Relaxed structures: NbNO

In NbNO, one O atom in 8 was replaced by F or Cl. All runs used one cell of 24 atoms, in which the atoms and the lattice relaxed.

F substituting for O in NbNO (P21/c), 1 in 8, relaxed in PBEsol (VASP):
24
Lattice="4.0615 -0.0152 5.079 -4.9788 5.0534 0.0334 -4.9301 -5.005 0.0239" pbc="T T T"
N -7.125 1.322 0.133
N -2.194 1.325 0.131
O -5.398 -0.872 0.811
O -0.425 -0.855 0.791
Nb -8.578 0.202 1.092
Nb -3.684 0.235 1.133
Nb -1.698 -2.278 1.455
Nb -1.806 2.816 1.489
F -4.972 -3.356 1.786
O -4.952 1.649 1.797
N -3.209 -1.234 2.465
N -3.265 3.812 2.486
N -2.692 -3.785 2.655
N -2.625 1.238 2.657
O -0.889 -1.654 3.335
O -0.918 3.404 3.333
Nb -4.1 -2.698 3.731
Nb -4.126 2.288 3.681
Nb -2.124 -0.221 3.986
Nb 2.778 -0.224 3.991
O -0.43 0.877 4.29
O -5.414 0.925 4.389
N 1.32 -1.28 4.998
N -3.643 -1.237 5.018

Cl substituting for O in NbNO (P21/c), 1 in 8, relaxed in PBEsol (VASP):
24
Lattice="4.129 -0.009 5.1147 -5.1541 5.1344 0.1149 -4.9712 -4.9533 -0.015" pbc="T T T"
N -2.295 1.363 0.193
N -7.256 1.469 0.163
O -5.498 -0.824 0.786
O -5.496 4.137 0.759
Nb -8.638 0.327 1.052
Nb -3.822 0.332 1.2
Nb -1.685 -2.213 1.441
Nb -1.97 2.95 1.558
Cl -0.278 1.317 1.949
O -5.125 1.709 1.924
N -3.215 -1.176 2.459
N -3.423 3.914 2.552
N -2.654 -3.715 2.67
N -2.834 1.334 2.753
O -0.868 -1.514 3.304
O -1.017 3.545 3.339
Nb -4.084 -2.636 3.797
Nb -4.288 2.421 3.766
Nb 2.852 -0.261 4.004
Nb -2.145 -0.133 4.004
O -0.512 1.029 4.511
O -5.56 1.093 4.496
N 1.357 -1.219 5.023
N -3.682 -1.098 5
